Relaxed structures: Ti3Ta2Ru4Cu

In Ti3Ta2Ru4Cu, every Ru atom was replaced by Co, Rh or Pt. Each began in the structure of Ti3Ta2Ru4Cu, and the atoms and the lattice relaxed within its symmetry.

Ti3Ta2Co4Cu (P4mm), held on the lattice of Ti3Ta2Ru4Cu, spin-polarized, relaxed in PBEsol (VASP):
{"group": "P4mm", "cell": {"a": 3.055, "c": 15.616}, "sites": [["Co", "1b", 0.5, 0.5, 0.0908], ["Co", "1b", 0.5, 0.5, 0.5055], ["Co", "1b", 0.5, 0.5, 0.7], ["Co", "1b", 0.5, 0.5, 0.8931], ["Cu", "1b", 0.5, 0.5, 0.31], ["Ta", "1a", 0, 0, 0.1971], ["Ta", "1a", 0, 0, 0.9932], ["Ti", "1a", 0, 0, 0.412], ["Ti", "1a", 0, 0, 0.6035], ["Ti", "1a", 0, 0, 0.7947]]}
